Co12Ni3Pd (P-6m2)

This crystal was derived from Co3Ni (P-6m2) by replacing 25% of the Ni by Pd in an ordered pattern.

How was it computed?
We optimised the atoms and lattice with plane-wave PBEsol in our DFT code, keeping the symmetry. We then ran the hybrid HSE06 (our DFT code) on the result. For comparison we relaxed it with the machine-learned potential PET-OMat-S.

Computing times, on virtual CPUs of a shared Intel Xeon server
Method | k-points | One run
PBEsol (our DFT code) | 7×7×4 | 4.4 min on 2 CPUs
r2SCAN (VASP) | 7×7×4 | not given
HSE06 (our DFT code) | 7×7×4 | 11 min on 16 CPUs
PET-OMat-S | n/a | under 1 s on 1 CPU
PBEsol+DMFT (w2dynamics) | 8×8×4 | not given
One run is the wall time to compute the 16-atom cell from scratch, at fixed geometry with those k-points, plus any analysis of its bands, orbitals and charges, which differs between methods. DMFT's k-points and times are for primitive cells, which can have fewer atoms, and one run covers its bands and all the iterations of its loop.

HSE06 tends to make a metal's bands too wide and its moments too large, so a GGA is often nearer to measurement. The density of states is a broadened average over interpolated bands, and can be 20% or more from the value at the Fermi level itself. The spins were started parallel, and another order may lie lower.

What does the calculation predict?
Property | Method and value
Formation energy (eV/atom) | PBEsol gives 0.022, PET-OMat-S gives 0.012
Spin moment per atom (μB) | PBEsol gives 1.35, HSE06 gives 1.54
Volume per atom (Å³) | PBEsol gives 10.68, PET-OMat-S gives 11.12
Bulk modulus (GPa) | PET-OMat-S gives 170
Density of states within 0.4 eV of E_F (states/eV per atom) | PBEsol gives 1.01, HSE06 gives 0.37

It has no band gap in PBEsol, and the states at the Fermi level are mainly Co d. It has none in HSE06 either. Dynamical mean-field theory (PBEsol+DMFT in w2dynamics; U = 7.3 eV and J = 0.88 eV on Co d; U = 8.5 eV and J = 0.93 eV on Ni d; U = 5.1 eV and J = 0.7 eV on Pd d) describes the paramagnet at 600 K. Such results depend on U and J. The paramagnet is a Fermi liquid. It has a mass enhancement of 2.2 and unscreened d moments of up to 0.8 μB.

What is known of its stability?
At 0 K, PET-OMat-S finds no imaginary vibration in a supercell of 64 atoms. In PBEsol it is unstable against its elements.

Where are the atoms?
data_Co12Ni3Pd
_symmetry_space_group_name_H-M 'P-6m2'
_symmetry_Int_Tables_number 187
_cell_length_a 4.958
_cell_length_b 4.958
_cell_length_c 8.024
_cell_angle_alpha 90
_cell_angle_beta 90
_cell_angle_gamma 120
loop_
_atom_site_label
_atom_site_fract_x
_atom_site_fract_y
_atom_site_fract_z
Co1 0.6667 0.3333 0
Co2 0.1679 0.3359 0
Co3 0.3281 0.1641 0.2428
Co4 0.3333 0.6667 0.2494
Pd1 0.6667 0.3333 0.5
Ni1 0.1659 0.3319 0.5